Relaxed structures: BaScSi

Films of BaScSi were cut with (100) or (101) faces. Each has the bulk's composition, and bare surfaces. Indices refer to the conventional cell of the ordered crystal (P4/nmm). The in-plane lattice was held at the bulk's, and all atoms relaxed.

The (100) surface of BaScSi (P4/nmm), 9.5 Å film, relaxed in PBEsol (Quantum ESPRESSO):
12
Lattice="4.772 0 0 0 7.3629 0 0 0 20.1524" pbc="T T F"
Ba 2.386 2.403 6.284
Sc 0 6.908 6.539
Si 2.386 5.725 6.776
Si 0 1.227 8.678
Sc 2.386 7.284 8.931
Ba 0 4.567 9.01
Ba 2.386 2.796 11.142
Sc 0 0.078 11.222
Si 2.386 6.136 11.475
Si 0 1.638 13.376
Sc 2.386 0.455 13.613
Ba 0 4.959 13.868

The (101) surface of BaScSi (P4/nmm), 8.0 Å film, relaxed in r2SCAN (VASP):
12
Lattice="8.8938 0 0 0 4.8471 0 0 0 20.4648" pbc="T T F"
Si 6.726 0 6.758
Ba 4.286 2.424 7.338
Sc 7.728 2.424 7.276
Ba 0.971 0 8.696
Sc 6.365 0 9.378
Si 7.42 2.424 10.064
Si 3.812 0 10.401
Sc 4.867 2.424 11.086
Ba 1.367 2.424 11.769
Ba 6.946 0 13.127
Sc 3.503 0 13.189
Si 4.506 2.424 13.707

The (101) surface of BaScSi (P4/nmm), 8.0 Å film, relaxed in PBEsol (Quantum ESPRESSO):
12
Lattice="8.774 0 0 0 4.772 0 0 0 20.4648" pbc="T T F"
Si 6.594 0 6.784
Sc 7.578 2.386 7.325
Ba 4.178 2.386 7.464
Ba 0.933 0 8.718
Sc 6.273 0 9.392
Si 7.352 2.386 10.08
Si 3.728 0 10.385
Sc 4.807 2.386 11.072
Ba 1.374 2.386 11.747
Ba 6.902 0 13.001
Sc 3.502 0 13.14
Si 4.486 2.386 13.681
